Relaxed structures: SnSi3CGe3

Films of SnSi3CGe3 with (010) faces were cut to different thicknesses. Each has the bulk's composition, and bare surfaces. Indices refer to the conventional cell of the ordered crystal (Cm). The in-plane lattice was held at the bulk's, and all atoms relaxed.

SnSi3CGe3 (Cm), relaxed in PBEsol (GPAW):
{"group": "Cm", "cell": {"a": 12.557, "b": 3.841, "c": 6.626, "beta": 99.76}, "sites": [["C", "2a", 0.4299, 0, 0.7845], ["Ge", "2a", 0.1874, 0.5, 0.5818], ["Ge", "2a", 0.199, 0, 0.0498], ["Ge", "2a", 0.4347, 0.5, 0.3323], ["Si", "2a", 0.2422, 0.5, 0.2565], ["Si", "2a", 0.2766, 0, 0.7467], ["Si", "2a", 0.492, 0, 0.5408], ["Sn", "2a", 0.4882, 0.5, 0.9576]]}

The (010) surface of SnSi3CGe3 (Cm), 3.8 Å film, relaxed in PBEsol (GPAW):
16
Lattice="6.6262 0.0001 0 -2.1296 12.3753 0 0 0 14.9203" pbc="T T F"
Ge 3.422 7.391 5.688
Ge 5.868 3.477 5.917
Ge 1.344 10.488 6.473
Sn 5.333 5.915 6.856
Si 1.879 6.308 7.138
Si 1.049 2.707 7.344
Si 3.22 9.186 7.285
C 1.374 0.935 7.436
C 0.309 7.123 7.484
Si 4.285 2.999 7.635
Si -0.016 8.894 7.577
Si 2.944 0.12 7.783
Sn 4.268 12.103 8.064
Ge 2.408 4.301 8.447
Ge 4.804 9.665 9.003
Ge 4.487 1.203 9.232

The (010) surface of SnSi3CGe3 (Cm), 5.8 Å film, relaxed in PBEsol (GPAW):
24
Lattice="6.6262 0.0001 0 -2.1296 12.3753 0 0 0 16.8406" pbc="T T F"
Ge 5.771 3.583 6.071
Ge 2.997 6.671 6.092
Ge 0.677 9.933 6.164
C 1.721 1.101 6.743
Sn -1.005 6.207 6.795
Si 2.781 8.955 6.972
Si 0.887 12.265 6.994
Si 1.199 2.784 7.063
Sn 0.471 0.201 8.42
Ge 4.585 1.163 8.42
Si 4.977 3.676 8.42
Ge 2.634 4.393 8.42
Si 2.019 6.848 8.42
C 0.167 7.159 8.42
Si 0.144 9.073 8.42
Ge 4.464 9.9 8.42
Si 1.199 2.784 9.777
Si 0.887 12.265 9.847
Si 2.781 8.955 9.869
Sn -1.005 6.207 10.046
C 1.721 1.101 10.097
Ge 2.997 6.671 10.749
Ge 0.677 9.933 10.676
Ge 5.771 3.583 10.77

The (010) surface of SnSi3CGe3 (Cm), 7.7 Å film, relaxed in PBEsol (GPAW):
32
Lattice="6.6262 0.0001 0 -2.1296 12.3753 0 0 0 18.7609" pbc="T T F"
Ge 5.644 3.641 5.886
Ge 0.827 9.997 6.169
Ge 3.106 6.865 6.315
C 1.46 1.027 6.78
Si 1.04 2.765 6.891
Sn -0.965 6.122 6.929
Si 0.767 12.342 6.911
Si 2.911 9.159 6.994
Si 4.626 3.414 8.156
Ge 4.446 1.028 8.319
Sn 0.285 0.147 8.382
Si 0.277 8.937 8.395
Ge 2.309 4.001 8.471
Si 2.051 6.414 8.512
C 0.277 7.048 8.519
Ge 4.665 9.908 8.466
Si 3.116 0.226 10.249
C 1.342 0.86 10.242
Ge 5.73 3.721 10.295
Ge 1.244 10.188 10.29
Si 1.341 2.749 10.366
Sn -0.78 6.335 10.379
Ge 3.381 7.215 10.442
Si 3.561 9.602 10.605
Si 3.976 2.971 11.767
Si 1.832 6.155 11.85
Sn -2.03 12.31 11.832
Si -0.025 8.953 11.87
C 0.395 7.215 11.981
Ge 4.171 0.677 12.446
Ge 1.892 3.809 12.592
Ge 4.579 9.828 12.875

The (010) surface of SnSi3CGe3 (Cm), 9.6 Å film, relaxed in PBEsol (GPAW):
40
Lattice="6.6262 0.0001 0 -2.1296 12.3753 0 0 0 20.6812" pbc="T T F"
Ge 5.577 3.596 5.997
Ge 0.762 9.978 6.108
Ge 3.125 6.893 6.196
C 1.443 0.971 6.841
Si 0.996 2.699 6.928
Sn -0.965 6.149 6.89
Si 2.877 9.171 6.864
Si 0.731 12.271 6.957
Si 4.595 3.366 8.272
Si 0.221 8.992 8.338
Ge 4.601 9.901 8.345
Ge 4.441 0.967 8.386
Ge 2.281 4.01 8.42
Si 2.067 6.418 8.368
Sn 0.313 0.145 8.525
C 0.302 7.101 8.469
Si 3.13 0.185 10.341
C 1.397 0.917 10.341
Si 1.334 2.811 10.341
Ge 5.767 3.775 10.341
Sn -0.704 6.393 10.341
Ge 3.319 7.017 10.341
Si 3.344 9.393 10.341
Ge 1.053 10.105 10.341
Sn 0.313 0.145 12.156
C 0.302 7.101 12.212
Ge 4.441 0.967 12.295
Ge 2.281 4.01 12.261
Si 2.067 6.418 12.313
Si 0.221 8.992 12.343
Ge 4.601 9.901 12.336
Si 4.595 3.366 12.409
Si 0.731 12.271 13.724
C 1.443 0.971 13.841
Si 0.996 2.699 13.753
Sn -0.965 6.149 13.791
Si 2.877 9.171 13.817
Ge 3.125 6.893 14.485
Ge 0.762 9.978 14.573
Ge 5.577 3.596 14.684
